Relaxed structures: RhCo

Biaxial strain was applied to RhCo in the (0001) plane. Positive strain is tensile. The atoms and the rest of the lattice relaxed, so that the only stress is the imposed one.

RhCo (P-6m2), -2% biaxial strain in the (0001) plane, spin-polarized, relaxed in PBE (Quantum ESPRESSO):
{"group": "P-6m2", "cell": {"a": 2.607, "c": 4.249}, "sites": [["Co", "1a", 0, 0, 0], ["Rh", "1d", "1/3", "2/3", 0.5]]}

RhCo (P-6m2), -1% biaxial strain in the (0001) plane, spin-polarized, relaxed in PBE (Quantum ESPRESSO):
{"group": "P-6m2", "cell": {"a": 2.633, "c": 4.225}, "sites": [["Co", "1a", 0, 0, 0], ["Rh", "1d", "1/3", "2/3", 0.5]]}

RhCo (P-6m2), +1% biaxial strain in the (0001) plane, spin-polarized, relaxed in PBE (Quantum ESPRESSO):
{"group": "P-6m2", "cell": {"a": 2.687, "c": 4.173}, "sites": [["Co", "1a", 0, 0, 0], ["Rh", "1d", "1/3", "2/3", 0.5]]}

RhCo (P-6m2), +2% biaxial strain in the (0001) plane, spin-polarized, relaxed in PBE (Quantum ESPRESSO):
{"group": "P-6m2", "cell": {"a": 2.713, "c": 4.147}, "sites": [["Co", "1a", 0, 0, 0], ["Rh", "1d", "1/3", "2/3", 0.5]]}

RhCo (P-6m2), +2% biaxial strain in the (0001) plane, other dimensions held, spin-polarized, relaxed in PBE (Quantum ESPRESSO):
{"group": "P-6m2", "cell": {"a": 2.713, "c": 4.199}, "sites": [["Co", "1a", 0, 0, 0], ["Rh", "1d", "1/3", "2/3", 0.5]]}
